Relaxed structures: CrTe

In CrTe, every Cr atom was replaced by Mn, Fe, Co or Ni. Each began in the structure of CrTe, and the atoms and the lattice relaxed within its symmetry.

MnTe (P63/mmc), spin-polarized, not the ground state, relaxed in PBE (VASP):
{"group": "P6_3/mmc", "cell": {"a": 4.229, "c": 5.924}, "sites": [["Mn", "2a", 0, 0, 0], ["Te", "2d", "1/3", "2/3", 0.75]]}

NiTe (P63/mmc), held on the lattice of CrTe, spin-polarized, relaxed in PBE (VASP):
{"group": "P6_3/mmc", "cell": {"a": 4.131, "c": 6.306}, "sites": [["Ni", "2a", 0, 0, 0], ["Te", "2d", "1/3", "2/3", 0.75]]}
